Relaxed structures: Hg5S4Se

In Hg5S4Se, every Hg atom was replaced by Mg, Zn or Pb. Each began in the structure of Hg5S4Se, and the atoms and the lattice relaxed within its symmetry.

Hg5S4Se (R3m), relaxed in r2SCAN (our DFT code):
{"group": "R3m", "cell": {"a": 4.226, "c": 51.834}, "sites": [["Hg", "3a", 0, 0, 0], ["Hg", "3a", 0, 0, 0.2022], ["Hg", "3a", 0, 0, 0.3989], ["Hg", "3a", 0, 0, 0.6011], ["Hg", "3a", 0, 0, 0.7975], ["S", "3a", 0, 0, 0.3493], ["S", "3a", 0, 0, 0.5515], ["S", "3a", 0, 0, 0.7483], ["S", "3a", 0, 0, 0.9504], ["Se", "3a", 0, 0, 0.1506]]}

Hg5S4Se (R3m), relaxed in revPBE0 (our DFT code):
{"group": "R3m", "cell": {"a": 4.247, "c": 52.101}, "sites": [["Hg", "3a", 0, 0, 0.2022], ["Hg", "3a", 0, 0, 0.399], ["Hg", "3a", 0, 0, 0.601], ["Hg", "3a", 0, 0, 0.798], ["Hg", "3a", 0, 0, 0], ["S", "3a", 0, 0, 0.0496], ["S", "3a", 0, 0, 0.2516], ["S", "3a", 0, 0, 0.4485], ["S", "3a", 0, 0, 0.6506], ["Se", "3a", 0, 0, 0.8495]]}

Hg5S4Se (R3m), relaxed in HSE06 (our DFT code):
{"group": "R3m", "cell": {"a": 4.222, "c": 51.769}, "sites": [["Hg", "3a", 0, 0, 0.2023], ["Hg", "3a", 0, 0, 0.399], ["Hg", "3a", 0, 0, 0.601], ["Hg", "3a", 0, 0, 0.798], ["Hg", "3a", 0, 0, 0], ["S", "3a", 0, 0, 0.0496], ["S", "3a", 0, 0, 0.2516], ["S", "3a", 0, 0, 0.4485], ["S", "3a", 0, 0, 0.6506], ["Se", "3a", 0, 0, 0.8495]]}

Hg5S4Se (R3m), relaxed in LDA (CP2K):
{"group": "R3m", "cell": {"a": 4.157, "c": 50.984}, "sites": [["Hg", "3a", 0, 0, 0.2025], ["Hg", "3a", 0, 0, 0.3988], ["Hg", "3a", 0, 0, 0.6011], ["Hg", "3a", 0, 0, 0.7978], ["Hg", "3a", 0, 0, 0], ["S", "3a", 0, 0, 0.0496], ["S", "3a", 0, 0, 0.2517], ["S", "3a", 0, 0, 0.4485], ["S", "3a", 0, 0, 0.6507], ["Se", "3a", 0, 0, 0.8493]]}

Mg5S4Se (R3m), relaxed in r2SCAN (our DFT code):
{"group": "R3m", "cell": {"a": 4.042, "c": 49.558}, "sites": [["Mg", "3a", 0, 0, 0], ["Mg", "3a", 0, 0, 0.2024], ["Mg", "3a", 0, 0, 0.3989], ["Mg", "3a", 0, 0, 0.6012], ["Mg", "3a", 0, 0, 0.7977], ["S", "3a", 0, 0, 0.0495], ["S", "3a", 0, 0, 0.2518], ["S", "3a", 0, 0, 0.4483], ["S", "3a", 0, 0, 0.6507], ["Se", "3a", 0, 0, 0.8496]]}

Mg5S4Se (R3m), relaxed in revPBE0 (our DFT code):
{"group": "R3m", "cell": {"a": 4.066, "c": 49.867}, "sites": [["Mg", "3a", 0, 0, 0.2024], ["Mg", "3a", 0, 0, 0.3988], ["Mg", "3a", 0, 0, 0.6011], ["Mg", "3a", 0, 0, 0.7976], ["Mg", "3a", 0, 0, 0], ["S", "3a", 0, 0, 0.3493], ["S", "3a", 0, 0, 0.5517], ["S", "3a", 0, 0, 0.7481], ["S", "3a", 0, 0, 0.9505], ["Se", "3a", 0, 0, 0.1504]]}

Zn5S4Se (R3m), relaxed in r2SCAN (our DFT code):
{"group": "R3m", "cell": {"a": 3.849, "c": 47.172}, "sites": [["S", "3a", 0, 0, 0.3494], ["S", "3a", 0, 0, 0.5516], ["S", "3a", 0, 0, 0.7483], ["S", "3a", 0, 0, 0.9505], ["Se", "3a", 0, 0, 0.1504], ["Zn", "3a", 0, 0, 0], ["Zn", "3a", 0, 0, 0.2023], ["Zn", "3a", 0, 0, 0.3989], ["Zn", "3a", 0, 0, 0.6011], ["Zn", "3a", 0, 0, 0.7976]]}

Zn5S4Se (R3m), relaxed in revPBE0 (our DFT code):
{"group": "R3m", "cell": {"a": 3.896, "c": 47.753}, "sites": [["S", "3a", 0, 0, 0.0495], ["S", "3a", 0, 0, 0.2517], ["S", "3a", 0, 0, 0.4484], ["S", "3a", 0, 0, 0.6506], ["Se", "3a", 0, 0, 0.8497], ["Zn", "3a", 0, 0, 0.2024], ["Zn", "3a", 0, 0, 0.3989], ["Zn", "3a", 0, 0, 0.6011], ["Zn", "3a", 0, 0, 0.7978], ["Zn", "3a", 0, 0, 0]]}

Zn5S4Se (R3m), relaxed in LDA (CP2K):
{"group": "R3m", "cell": {"a": 3.793, "c": 46.485}, "sites": [["S", "3a", 0, 0, 0.3493], ["S", "3a", 0, 0, 0.5517], ["S", "3a", 0, 0, 0.7482], ["S", "3a", 0, 0, 0.9505], ["Se", "3a", 0, 0, 0.1504], ["Zn", "3a", 0, 0, 0], ["Zn", "3a", 0, 0, 0.2024], ["Zn", "3a", 0, 0, 0.3989], ["Zn", "3a", 0, 0, 0.6012], ["Zn", "3a", 0, 0, 0.7974]]}

Pb5S4Se (R3m), unstable to distortion according to a learned potential, relaxed in PBEsol (our DFT code):
{"group": "R3m", "cell": {"a": 4.999, "c": 38.765}, "sites": [["Pb", "3a", 0, 0, 0.1904], ["Pb", "3a", 0, 0, 0.3889], ["Pb", "3a", 0, 0, 0.5908], ["Pb", "3a", 0, 0, 0.7881], ["Pb", "3a", 0, 0, 0.99], ["S", "3a", 0, 0, 0.0599], ["S", "3a", 0, 0, 0.2607], ["S", "3a", 0, 0, 0.4587], ["S", "3a", 0, 0, 0.6608], ["Se", "3a", 0, 0, 0.8616]]}

Pb5S4Se (R3m), unstable to distortion according to a learned potential, relaxed in revPBE0 (our DFT code):
{"group": "R3m", "cell": {"a": 5.103, "c": 41.797}, "sites": [["Pb", "3a", 0, 0, 0.0074], ["Pb", "3a", 0, 0, 0.2092], ["Pb", "3a", 0, 0, 0.4064], ["Pb", "3a", 0, 0, 0.6086], ["Pb", "3a", 0, 0, 0.8061], ["S", "3a", 0, 0, 0.3421], ["S", "3a", 0, 0, 0.5443], ["S", "3a", 0, 0, 0.7415], ["S", "3a", 0, 0, 0.9431], ["Se", "3a", 0, 0, 0.1414]]}

Pb5S4Se (R3m), unstable to distortion according to a learned potential, relaxed in HSE06 (our DFT code):
{"group": "R3m", "cell": {"a": 5.066, "c": 40.611}, "sites": [["Pb", "3a", 0, 0, 0.0082], ["Pb", "3a", 0, 0, 0.21], ["Pb", "3a", 0, 0, 0.4074], ["Pb", "3a", 0, 0, 0.6094], ["Pb", "3a", 0, 0, 0.8072], ["S", "3a", 0, 0, 0.3412], ["S", "3a", 0, 0, 0.5433], ["S", "3a", 0, 0, 0.7408], ["S", "3a", 0, 0, 0.9421], ["Se", "3a", 0, 0, 0.1404]]}

Pb5S4Se (R3m), unstable to distortion according to a learned potential, relaxed in LDA (CP2K):
{"group": "R3m", "cell": {"a": 4.936, "c": 38.262}, "sites": [["Pb", "3a", 0, 0, 0.0097], ["Pb", "3a", 0, 0, 0.2118], ["Pb", "3a", 0, 0, 0.4088], ["Pb", "3a", 0, 0, 0.6109], ["Pb", "3a", 0, 0, 0.8096], ["S", "3a", 0, 0, 0.3392], ["S", "3a", 0, 0, 0.5414], ["S", "3a", 0, 0, 0.7395], ["S", "3a", 0, 0, 0.9402], ["Se", "3a", 0, 0, 0.1389]]}

Pb5S4Se (R3m), held on the lattice of Hg5S4Se, relaxed in r2SCAN (our DFT code):
{"group": "R3m", "cell": {"a": 4.226, "c": 51.835}, "sites": [["Pb", "3a", 0, 0, 0.2131], ["Pb", "3a", 0, 0, 0.3971], ["Pb", "3a", 0, 0, 0.5869], ["Pb", "3a", 0, 0, 0.8013], ["Pb", "3a", 0, 0, 0.9925], ["S", "3a", 0, 0, 0.0439], ["S", "3a", 0, 0, 0.2727], ["S", "3a", 0, 0, 0.4487], ["S", "3a", 0, 0, 0.6398], ["Se", "3a", 0, 0, 0.854]]}

Pb5S4Se (R3m), held on the lattice of Hg5S4Se, relaxed in PBEsol (our DFT code):
{"group": "R3m", "cell": {"a": 4.189, "c": 51.391}, "sites": [["Pb", "3a", 0, 0, 0.2135], ["Pb", "3a", 0, 0, 0.3972], ["Pb", "3a", 0, 0, 0.5864], ["Pb", "3a", 0, 0, 0.8014], ["Pb", "3a", 0, 0, 0.9924], ["S", "3a", 0, 0, 0.0436], ["S", "3a", 0, 0, 0.2736], ["S", "3a", 0, 0, 0.4486], ["S", "3a", 0, 0, 0.6395], ["Se", "3a", 0, 0, 0.8539]]}

Pb5S4Se (R3m), held on the lattice of Hg5S4Se, relaxed in revPBE0 (our DFT code):
{"group": "R3m", "cell": {"a": 4.247, "c": 52.103}, "sites": [["Pb", "3a", 0, 0, 0.2131], ["Pb", "3a", 0, 0, 0.3971], ["Pb", "3a", 0, 0, 0.5874], ["Pb", "3a", 0, 0, 0.8015], ["Pb", "3a", 0, 0, 0.9921], ["S", "3a", 0, 0, 0.044], ["S", "3a", 0, 0, 0.272], ["S", "3a", 0, 0, 0.4489], ["S", "3a", 0, 0, 0.6394], ["Se", "3a", 0, 0, 0.8545]]}

Pb5S4Se (R3m), held on the lattice of Hg5S4Se, relaxed in HSE06 (our DFT code):
{"group": "R3m", "cell": {"a": 4.221, "c": 51.769}, "sites": [["Pb", "3a", 0, 0, 0.0078], ["Pb", "3a", 0, 0, 0.1985], ["Pb", "3a", 0, 0, 0.4129], ["Pb", "3a", 0, 0, 0.6029], ["Pb", "3a", 0, 0, 0.7868], ["S", "3a", 0, 0, 0.3605], ["S", "3a", 0, 0, 0.5512], ["S", "3a", 0, 0, 0.7275], ["S", "3a", 0, 0, 0.9561], ["Se", "3a", 0, 0, 0.1457]]}

Pb5S4Se (R3m), held on the lattice of Hg5S4Se, relaxed in LDA (CP2K):
{"group": "R3m", "cell": {"a": 4.157, "c": 50.976}, "sites": [["Pb", "3a", 0, 0, 0.2129], ["Pb", "3a", 0, 0, 0.3974], ["Pb", "3a", 0, 0, 0.5861], ["Pb", "3a", 0, 0, 0.801], ["Pb", "3a", 0, 0, 0.9928], ["S", "3a", 0, 0, 0.0439], ["S", "3a", 0, 0, 0.2737], ["S", "3a", 0, 0, 0.4488], ["S", "3a", 0, 0, 0.6401], ["Se", "3a", 0, 0, 0.8534]]}
